PtPdTe2SeS (Pm)

This crystal was modelled from PtPdTe2Se2 (Pm; itself made from PdTeSe by substitution) by making a 1 + 1 superlattice of Se and S (001) planes ({10-10} on the underlying hexagonal axes).

Method
We optimised the atoms and lattice with plane-wave PBE+D3(BJ) in GPAW, keeping the symmetry.

Computing times, on virtual CPUs of a shared server
Method | k-points | One run
PBE+D3(BJ) (GPAW) | 9×7×5 | 3.6 min on 2 CPUs
r2SCAN (VASP) | 9×7×5 | not given
One run is the wall time to compute the 6-atom cell from scratch, at fixed geometry with those k-points, plus any analysis of its bands, orbitals and charges, which differs between methods.

The density of states is a broadened average over interpolated bands, and can be 20% or more from the value at the Fermi level itself. The formation energy's elemental references include the S8 molecule.

Structure
data_PtPdTe2SeS
_symmetry_space_group_name_H-M 'Pm'
_symmetry_Int_Tables_number 6
_cell_length_a 4.812
_cell_length_b 3.875
_cell_length_c 6.7
_cell_angle_alpha 90
_cell_angle_beta 90.1
_cell_angle_gamma 90
loop_
_atom_site_label
_atom_site_fract_x
_atom_site_fract_y
_atom_site_fract_z
S1 0.2509 0.5 0.3389
Se1 0.2808 0 0.8231
Pd1 0.0217 0 0.1732
Te1 0.7356 0.5 0.0018
Te2 0.7038 0 0.5026
Pt1 0.0072 0.5 0.6604

Properties
Formation energy (eV/atom): PBE+D3(BJ) gives −0.364
Volume per atom (Å³): PBE+D3(BJ) gives 20.82
Density of states within 0.4 eV of E_F (states/eV per atom): PBE+D3(BJ) gives 0.37

It has no band gap in PBE+D3(BJ). Local-orbital optB88-vdW in the program SIESTA disagrees on the volume per atom, giving 23.00 Å³.